Crystal record: MoPtS3Te (P3m1)

This crystal was derived from SnPtS3Te (P3m1; itself made from SnS2 by substitution) by replacing Sn by Mo.

Method
We optimised the atoms and lattice with plane-wave r2SCAN+rVV10 in our DFT code, keeping the symmetry. For comparison we relaxed it with rVV10 (our DFT code).

Computing times, on virtual CPUs of a shared AMD EPYC server
Method | k-points | One run
r2SCAN+rVV10 (our DFT code) | 13×13×3 | 59 s on 1 CPU
rVV10 (our DFT code) | 13×13×3 | 42 s on 1 CPU
r2SCAN-L (VASP) | 13×13×3 | not given
r2SCAN+rVV10 (VASP, second run) | 13×13×3 | not given
HSE06 (our DFT code) | 12×12×3 | 64 s on 6 CPUs
HISS (our DFT code) | 7×7×2 | 52 s on 2 CPUs
PBEsol+DMFT (w2dynamics) | 14×14×4 | not given
One run is the wall time to compute the 6-atom cell from scratch, at fixed geometry with those k-points, plus any analysis of its bands, orbitals and charges, which differs between methods. DMFT's k-points and times are for primitive cells, which can have fewer atoms, and one run covers its bands and all the iterations of its loop.

A machine-learned potential finds that this structure, once disturbed, distorts and gains at least 57 meV per atom. The formation energy's elemental references include the S8 molecule.

Structure
The crystal is trigonal (P3m1). Its primitive cell in POSCAR format:
MoPtS3Te
1.0
3.4612 0 0
-1.7306 2.9975 0
0 0 11.9335
S Mo Te Pt
3 1 1 1
Direct
0.6667 0.3333 0.766
0.3333 0.6667 0.2209
0 0 0.0062
0.3333 0.6667 0.6518
0 0 0.4913
0.6667 0.3333 0.1137

Pt has 6 S at 2.37 Å.

Properties
Property | r2SCAN+rVV10 | rVV10
Formation energy (eV/atom) | −0.464 | −0.394
Volume per atom (Å³) | 20.63 | 21.30
Bulk modulus (GPa) | n/a | 46
Shear modulus (GPa) | n/a | 25
Highest TO phonon at Γ (cm⁻¹) | 350 | 324

It has no band gap in r2SCAN+rVV10. It has none in HSE06 either. Dynamical mean-field theory (PBEsol+DMFT in w2dynamics; U = 3.2 eV and J = 0.53 eV on Mo d; a static U of 3 eV on S p and 2 eV on Te p) describes the paramagnet at 600 K. Such results depend on U and J, and some true Mott insulators stay metals. The paramagnet is a semimetal, or has a gap too narrow to survive at this temperature. It has no large unscreened d moment.

Stability
At 0 K, r2SCAN+rVV10 finds no imaginary vibration at the zone centre.